Relaxed structures: PtNiSi2

Biaxial strain was applied to PtNiSi2 in the (100) plane. Positive strain is tensile. Indices refer to the conventional cell of the ordered crystal (Pmc21). The atoms and the rest of the lattice relaxed, so that the only stress is the imposed one.

PtNiSi2 (Pmc21), -3% biaxial strain in the (100) plane, relaxed in PBE (VASP):
{"group": "Pmc2_1", "cell": {"a": 3.589, "b": 5.686, "c": 5.247}, "sites": [["Ni", "2a", 0, 0.0538, 0.5073], ["Pt", "2b", 0.5, 0.4292, 0.4984], ["Si", "2a", 0, 0.3192, 0.172], ["Si", "2b", 0.5, 0.1363, 0.8223]]}

PtNiSi2 (Pmc21), -1.5% biaxial strain in the (100) plane, relaxed in PBE (VASP):
{"group": "Pmc2_1", "cell": {"a": 3.532, "b": 5.774, "c": 5.328}, "sites": [["Ni", "2a", 0, 0.0528, 0.506], ["Pt", "2b", 0.5, 0.4305, 0.4994], ["Si", "2a", 0, 0.3151, 0.1738], ["Si", "2b", 0.5, 0.1419, 0.8207]]}

PtNiSi2 (Pmc21), +1.5% biaxial strain in the (100) plane, relaxed in PBE (VASP):
{"group": "Pmc2_1", "cell": {"a": 3.415, "b": 5.95, "c": 5.491}, "sites": [["Ni", "2a", 0, 0.05, 0.5035], ["Pt", "2b", 0.5, 0.4319, 0.5015], ["Si", "2a", 0, 0.3087, 0.1774], ["Si", "2b", 0.5, 0.1516, 0.8176]]}

PtNiSi2 (Pmc21), +3% biaxial strain in the (100) plane, relaxed in PBE (VASP):
{"group": "Pmc2_1", "cell": {"a": 3.343, "b": 6.038, "c": 5.572}, "sites": [["Ni", "2a", 0, 0.0491, 0.5027], ["Pt", "2b", 0.5, 0.4324, 0.5023], ["Si", "2a", 0, 0.3054, 0.1787], ["Si", "2b", 0.5, 0.1563, 0.8163]]}

PtNiSi2 (Pmc21), +3% biaxial strain in the (100) plane, other dimensions held, relaxed in PBE (VASP):
{"group": "Pmc2_1", "cell": {"a": 3.472, "b": 6.038, "c": 5.572}, "sites": [["Ni", "2a", 0, 0.0463, 0.5001], ["Pt", "2b", 0.5, 0.4329, 0.5045], ["Si", "2a", 0, 0.3109, 0.1802], ["Si", "2b", 0.5, 0.1526, 0.8152]]}
